Computed properties of Pb2WTeO8 (I-4)

Pb2WTeO8 was derived from BaWO4 (I41/a) by replacing 50% of the W by Te in an ordered pattern, then replacing Ba by Pb.

Method
VASP relaxed the cell in r2SCAN, with PBE PAW potentials (O, Te, W_sv, Pb_d), a 520 eV cutoff, Gaussian smearing of 0.02 eV. That geometry also served for the hybrid HSE06@PBE (GPAW). A copy was also relaxed with PBEsol (GPAW) and the machine-learned potential SevenNet-0.

Computing times, on virtual CPUs of a shared server
Method | k-points | One run
r2SCAN (VASP) | 5×5×5 | not given
r2SCAN (GPAW) | 5×5×5 | 22 min on 6 CPUs
PBEsol (GPAW) | 5×5×5 | 3.9 min on 4 CPUs
LAK (VASP) | 5×5×5 | not given
HSE06@PBE (GPAW) | 3×3×3 | 4.5 min on 4 CPUs
SevenNet-0 | n/a | under 1 s on 1 CPU
One run is the wall time to compute the 12-atom cell from scratch, at fixed geometry with those k-points, plus any analysis of its bands, orbitals and charges, which differs between methods.

The HSE06@PBE k-mesh misses a band edge, which was reached by a step of 0.13 eV along the r2SCAN bands. Spin-orbit coupling is left out of the properties listed below, though the crystal holds Pb, Te and W. In r2SCAN, the conduction edge lies off the points of symmetry and was only roughly located, which at times puts the electron mass 10% or more off. In r2SCAN, the valence edge lies off the points of symmetry and was only roughly located, which at times puts the hole mass 10% or more off.

Properties
Property | Method and value
Band gap (eV) | r2SCAN gives 2.94, HSE06@PBE gives 3.75, PBEsol gives 2.28
Formation energy (eV/atom) | r2SCAN gives −1.630, PBEsol gives −1.502
Volume per atom (Å³) | r2SCAN gives 15.16, PBEsol gives 14.82, SevenNet-0 gives 15.80
Bulk modulus (GPa) | SevenNet-0 gives 66
Harmonic-mean electron mass (m_e) | r2SCAN gives 1.379, PBEsol gives 1.397
Harmonic-mean hole mass (m_e) | r2SCAN gives 1.54

In r2SCAN the gap is indirect; the valence edge is mainly O p and Pb s; the conduction edge is mainly O p and Te s.

Stability
At 0 K, SevenNet-0 finds no imaginary vibration in a supercell of 48 atoms.

Structure
The crystal is tetragonal, I-4 (No. 82), with a = 5.504 Å, c = 12.015 Å. Its sites are O 8g (0.231, 0.145, 0.0822), 8g (0.151, 0.266, 0.3336); Pb 2d (1/2, 0, 1/4), 2b (0, 0, 1/2); Te 2c (0, 1/2, 1/4); W 2a (0, 0, 0). Te has 4 O at 1.83 Å; Pb has 8 O at 2.61 to 2.64 Å; W has 4 O at 1.80 Å.